Computed properties of NaAgCl2 (P-3m1)

NaAgCl2 was modelled from NaAgCl2 (P3m1; itself made from NaCl by substitution) by rearranging the Na and Ag atoms into a pattern of space group P-3m1.

Structure relaxed by PBEsol in the program VASP. Also run on that structure: the hybrid HSE06@PBE (GPAW) and PBE (GPAW). Relaxed separately: the machine-learned potential PET-OMat-S.

Computing times, on virtual CPUs of a shared server
Method | k-points | One run
PBEsol (VASP) | 7×7×1 | not given
PBE (GPAW) | 7×7×1 | 2.7 min on 2 CPUs
HSE06@PBE (GPAW) | 4×4×1 | 2.4 min on 4 CPUs
PET-OMat-S | n/a | under 1 s on 1 CPU
One run is the wall time to compute the 12-atom cell from scratch, at fixed geometry with those k-points, plus any analysis of its bands, orbitals and charges, which differs between methods.

data_NaAgCl2
_symmetry_space_group_name_H-M 'P-3m1'
_symmetry_Int_Tables_number 164
_cell_length_a 3.934
_cell_length_b 3.934
_cell_length_c 18.797
_cell_angle_alpha 90
_cell_angle_beta 90
_cell_angle_gamma 120
loop_
_atom_site_label
_atom_site_fract_x
_atom_site_fract_y
_atom_site_fract_z
Na1 0.3333 0.6667 0.1729
Ag1 0.6667 0.3333 0.3391
Cl1 0.6667 0.3333 0.0864
Cl2 0 0 0.2588
Cl3 0.3333 0.6667 0.4195
Na2 0 0 0
Ag2 0 0 0.5

Na has 6 Cl at 2.79 Å; Ag has 6 Cl at 2.73 Å.

At 0 K, PET-OMat-S finds no imaginary vibration in a supercell of 48 atoms.

Property | Method and value
Band gap (eV) | PBEsol gives 1.48, HSE06@PBE gives 3.08, PBE gives 1.62
Formation energy (eV/atom) | PBEsol gives −1.124, PET-OMat-S gives −1.260
Volume per atom (Å³) | PBEsol gives 20.99, PET-OMat-S gives 22.54
Bulk modulus (GPa) | PET-OMat-S gives 31
Harmonic-mean electron mass (m_e) | PBEsol gives 0.387
Harmonic-mean hole mass (m_e) | PBEsol gives 1.31

In PBEsol the gap is direct; the valence edge is mainly Ag d and Cl p; the conduction edge is mainly Ag s and Cl s.